Relaxed structures: TiS2

In a sheet of TiS2, every S atom was replaced by Se or Te. Each began in the structure of TiS2, and the atoms and the in-plane lattice relaxed within its symmetry.

A sheet of TiS2, relaxed in PBEsol (GPAW):
3
Lattice="3.2889 0 0 -1.6444 2.8482 0 0 0 15.9993" pbc="T T F"
S 0 1.899 6.493
Ti 1.644 0.949 8
S 0 1.899 9.507

A sheet of TiSe2, relaxed in PBEsol (GPAW):
3
Lattice="3.4283 0 0 -1.7141 2.969 0 0 0 16.2014" pbc="T T F"
Se 0 1.979 6.484
Ti 1.714 0.99 8.101
Se 0 1.979 9.717

A sheet of TiTe2, relaxed in PBEsol (GPAW):
3
Lattice="3.6502 0 0 -1.8251 3.1611 0 0 0 16.4873" pbc="T T F"
Te 0 2.107 6.453
Ti 1.825 1.054 8.244
Te 0 2.107 10.034

A sheet of TiSe2, held on the lattice of TiS2, relaxed in PBEsol (GPAW):
3
Lattice="3.2889 0 0 -1.6444 2.8482 0 0 0 15.9993" pbc="T T F"
Se 0 1.899 6.341
Ti 1.644 0.949 8
Se 0 1.899 9.659
